Relaxed structures: RbMg4LuSb4

In RbMg4LuSb4, a fraction x of the Lu atoms was replaced by Y. Every composition used one cell of 20 atoms with 2 of these sites, and the atoms and the lattice relaxed.

RbMg4LuSb4 (P2/m), relaxed in PBEsol (VASP):
{"group": "P2/m", "cell": {"a": 7.583, "b": 4.651, "c": 8.16, "beta": 91.01}, "sites": [["Lu", "1a", 0, 0, 0], ["Mg", "2m", 0.3526, 0, 0.666], ["Mg", "2n", 0.389, 0.5, 0.1682], ["Rb", "1f", 0, 0.5, 0.5], ["Sb", "2m", 0.2672, 0, 0.3159], ["Sb", "2n", 0.2262, 0.5, 0.855]]}

RbMg4YSb4 (P2/m), relaxed in PBEsol (VASP):
{"group": "P2/m", "cell": {"a": 7.638, "b": 4.665, "c": 8.187, "beta": 90.95}, "sites": [["Mg", "2m", 0.355, 0, 0.6654], ["Mg", "2n", 0.3864, 0.5, 0.1679], ["Rb", "1f", 0, 0.5, 0.5], ["Sb", "2m", 0.268, 0, 0.3177], ["Sb", "2n", 0.2312, 0.5, 0.8519], ["Y", "1a", 0, 0, 0]]}
